Crystal record: PbGe3Se8 (Cmmm)

This crystal was modelled from PbSn3O8 (Cmmm; itself made from SnO2 by substitution) by replacing O by Se, then replacing Sn by Ge.

PBEsol: plane-wave DFT (VASP), gave the structure
PET-OMat-S: machine-learned potential, relaxed for itself

Computing times, on virtual CPUs of a shared server
Method | k-points | One run
PBEsol (VASP) | 5×5×4 | 3.3 min on 4 CPUs
PET-OMat-S | n/a | under 1 s on 1 CPU
One run is the wall time to compute the 12-atom cell from scratch, at fixed geometry with those k-points, plus any analysis of its bands, orbitals and charges, which differs between methods.

A machine-learned potential finds that this structure, once disturbed, distorts and gains at least 261 meV per atom. The density of states is a broadened average over interpolated bands, and can be 20% or more from the value at the Fermi level itself.

The crystal is orthorhombic (Cmmm). Its primitive cell in POSCAR format:
PbGe3Se8
1.0
4.3942 -4.3618 0
4.3942 4.3618 0
0 0 7.8077
Se Ge Pb
8 3 1
Direct
0.1804 0.1804 0
0.8196 0.8196 0
0.7049 0.2951 0.729
0.2951 0.7049 0.729
0.1965 0.1965 0.5
0.8035 0.8035 0.5
0.7049 0.2951 0.271
0.2951 0.7049 0.271
0 0 0.744
0.5 0.5 0.5
0 0 0.256
0.5 0.5 0

Method | Formation energy (eV/atom) | Volume per atom (Å³) | Density of states within 0.4 eV of E_F (states/eV per atom) | Highest phonon at Γ (cm⁻¹)
PBEsol | 0.087 | 24.94 | 0.64 | n/a
PET-OMat-S | 0.088 | 26.34 | n/a | 192

It has no band gap in PBEsol, and the states at the Fermi level are mainly Se p.

At 0 K, local-orbital PBEsol in the program CP2K finds it unstable, with imaginary vibration at the zone centre (down to 93i cm⁻¹). In PBEsol it is unstable against its elements.